MgDy4Ni (F-43m)

The starting structure is Materials Project mp-1212902.

VASP relaxed the atoms and the lattice in PBE, with PBE PAW potentials (Mg, Ni_pv, Dy_3), a 520 eV cutoff, Gaussian smearing of 0.1 eV and 4×4×4 k-points along the computed cell's own vectors. The spins are collinear and spin–orbit coupling is left out, so no moment has an orbital part. An atom's moment is the part within a sphere round it, so the atoms' moments needn't add up to the cell's.

Computing times, on virtual CPUs of a shared Intel Xeon server
Method | k-points | Work | Runs | Total CPU time
PBE (VASP) | 4×4×4 | 1 cell of 24 atoms, relaxed | 4 | 4.9 h
A total includes any relaxation, mostly from another method's geometry, and further runs for band edges, spin states, other properties or references, whose cells and meshes can differ.

The 4f electrons of Dy are frozen in the core, as in Dy³⁺, so no computed moment includes theirs. By Hund's rules the free ion has 10 μB, from spin and orbit together, and a crystal's field can lower that. The PBE formation energy is against the pure elements, each relaxed by the same method, and has no fitted corrections. In a test on known compounds, such values lay typically 0.05 eV per atom from measured enthalpies, and over 0.18 in one case of ten. It doesn't show whether the crystal is stable against other compounds.

The crystal is cubic, F-43m (No. 216), with a = 13.579 Å. These and the sites are of the conventional cell, and the computed one has 24 atoms.

Element | Site | Position | Spin moment in PBE, without the 4f electrons of Dy (μB)
Mg | 16e | 0.0795, 0.0795, 0.5795 | 0.00
Ni | 16e | 0.1418, 0.1418, 0.1418 | 0.00
Dy | 16e | 0.1539, 0.1539, 0.3461 | 0.00
Dy | 24f | 0, 0, 0.1878 | 0.00
Dy | 24g | 0.0651, 1/4, 3/4 | 0.00

Net spin moment of the 24-atom cell, without the 4f electrons of Dy: PBE gives 0.00 μB
Formation energy: PBE gives −0.214 eV/atom
Volume: PBE gives 26.08 Å³ per atom

In PBE the state given has no atom with a moment of 0.1 μB or more, and no gap or one of under 0.1 eV. Its spins started with sizes of 1.5 μB on Ni. The crystal was first relaxed from a start with parallel spins, and two other patterns of signs were then tried at that geometry. Both ended with much the same moments as the first. An order that wasn't tried may lie lower. The relaxation kept the symmetry of the atoms and their starting spins. Any distortions of under 0.02 Å were then averaged out.

The measured lattice constant a is 13.551 Å (Tuncel et al., 2009; the middle of 3 reports), while PBE gives 13.579 Å.